ZrICl (P-1)

ZrICl was derived from ZrICl (C2/m) by rearranging the Cl and I atoms into a pattern of space group P-1.

We optimised the atoms and lattice with plane-wave HSE06+D3 in VASP, keeping the symmetry. We then ran r2SCAN+D3(BJ)+SOC (our DFT code) on the result. For comparison we relaxed it with r2SCAN+D3(BJ) (our DFT code).

Computing times, on virtual CPUs of a shared AMD EPYC server
Method | k-points | One run
HSE06+D3 (VASP) | 2×2×2 | not given
r2SCAN+D3(BJ) (our DFT code) | 4×4×4 | 89 s on 1 CPU
r2SCAN+D3(BJ)+SOC (our DFT code) | 4×4×4 | 2.3 min on 4 CPUs
SOGGA11-X (VASP) | 2×2×2 | not given
One run is the wall time to compute the 12-atom cell from scratch, at fixed geometry with those k-points, plus any analysis of its bands, orbitals and charges, which differs between methods. Semilocal runs correct the energies, forces and stresses of HSE06+D3 (VASP) for a coarse k-mesh, and a single run's time leaves them out.

The cell's proportions changed by 26% as it relaxed. The formation energy's elemental references include the I2 molecule. HSE06+D3 (VASP): In tests on layered crystals, this functional mostly had a layer's own lattice within 1%, but put the layers 2 to 3% too far apart. The HSE06+D3 k-mesh is coarse, which can put its gap about 0.05 eV off.

Method | Band gap (eV) | Formation energy (eV/atom) | Volume per atom (Å³) | Harmonic-mean hole mass (m_e)
HSE06+D3 | 0.96 | n/a | 27.81 | n/a
r2SCAN+D3(BJ) | 0.54 | −1.623 | 27.46 | 1.03
r2SCAN+D3(BJ)+SOC | 0.55 | n/a | n/a | n/a

SOGGA11-X typically makes a semiconductor's gap 1.6 eV too wide. The hybrid SOGGA11-X in the program VASP disagrees on the band gap, giving 2.49 eV.

At 0 K, rVV10 in our DFT code finds no imaginary vibration at the zone centre. In HSE06+D3 another ordering, of space group C2/m, lies 12 meV/atom lower.

Triclinic, P-1 (No. 2), with a = 6.967 Å, b = 7.370 Å, c = 7.853 Å, α = 87.6°, β = 70.2°, γ = 62.6°
Cl 2i (0.250, 0.894, 0.320), 2i (0.784, 0.377, 0.248)
I 2i (0.225, 0.112, 0.743), 2i (0.303, 0.375, 0.194)
Zr 2i (0.474, 0.310, 0.494), 2i (0.030, 0.696, 0.504)